Cubic Mo12IrPt3 from first principles

Mo12IrPt3 was built from Mo3Ir (Pm-3n) by replacing 75% of the Ir by Co in an ordered pattern, then replacing Co by Pt.

r2SCAN: meta-GGA DFT (VASP), gave the structure
SevenNet-0: machine-learned potential, relaxed for itself

Computing times, on virtual CPUs of a shared AMD EPYC server
Method | k-points | One run
r2SCAN (VASP) | 6×6×6 | not given
r2SCAN (GPAW) | 6×6×6 | 33 min on 8 CPUs
rMS-RPBEl (VASP) | 6×6×6 | not given
SevenNet-0 | n/a | under 1 s on 1 CPU
One run is the wall time to compute the 16-atom cell from scratch, at fixed geometry with those k-points, plus any analysis of its bands, orbitals and charges, which differs between methods.

The density of states is a broadened average over interpolated bands, and can be 20% or more from the value at the Fermi level itself.

Method | Formation energy (eV/atom) | Volume per atom (Å³) | Bulk modulus (GPa) | Density of states within 0.4 eV of E_F (states/eV per atom)
r2SCAN | −0.101 | 15.50 | n/a | 1.00
SevenNet-0 | −0.224 | 15.78 | 278 | n/a

It has no band gap in r2SCAN, and the states at the Fermi level are mainly Mo d.

At 0 K, SevenNet-0 finds no imaginary vibration at the zone centre.

Cubic, Fm-3 (No. 202), with a = 9.972 Å
Mo 48h (0, 0.125, 0.250)
Pt 8c (1/4, 1/4, 1/4), 4a (0, 0, 0)
Ir 4b (0, 0, 1/2)